Orthorhombic MoIn2B2 from first principles

This crystal was modelled from CrAl2B2 (Imm2; itself made from CrB4 by substitution) by replacing Cr by Mo, then replacing Al by In.

We optimised the atoms and lattice with plane-wave PBEsol in VASP, keeping the symmetry. For comparison we relaxed it with the machine-learned potential PET-MAD-S 1.6.

Computing times, on virtual CPUs of a shared server
Method | k-points | One run
PBEsol (VASP) | 13×13×13 | 3.9 min on 2 CPUs
PET-MAD-S 1.6 | n/a | under 1 s on 1 CPU
One run is the wall time to compute the 5-atom cell from scratch, at fixed geometry with those k-points, plus any analysis of its bands, orbitals and charges, which differs between methods.

The density of states is a broadened average over interpolated bands, and can be 20% or more from the value at the Fermi level itself.

data_MoIn2B2
_symmetry_space_group_name_H-M 'Imm2'
_symmetry_Int_Tables_number 44
_cell_length_a 3.263
_cell_length_b 8.549
_cell_length_c 5.473
_cell_angle_alpha 90
_cell_angle_beta 90
_cell_angle_gamma 90
loop_
_atom_site_label
_atom_site_fract_x
_atom_site_fract_y
_atom_site_fract_z
B1 0 0.4001 0.2304
In1 0 0.3188 0.7974
Mo1 0 0 0.9445

Formation energy (eV/atom): PBEsol gives 0.394, PET-MAD-S 1.6 gives 0.394
Volume per atom (Å³): PBEsol gives 15.27, PET-MAD-S 1.6 gives 15.57
Bulk modulus (GPa): PET-MAD-S 1.6 gives 104
Density of states at E_F (states/eV per atom): PBEsol gives 0.32

It has no band gap in PBEsol.

At 0 K, PET-MAD-S 1.6 finds no imaginary vibration in a supercell of 40 atoms. In PBEsol it is unstable against its elements.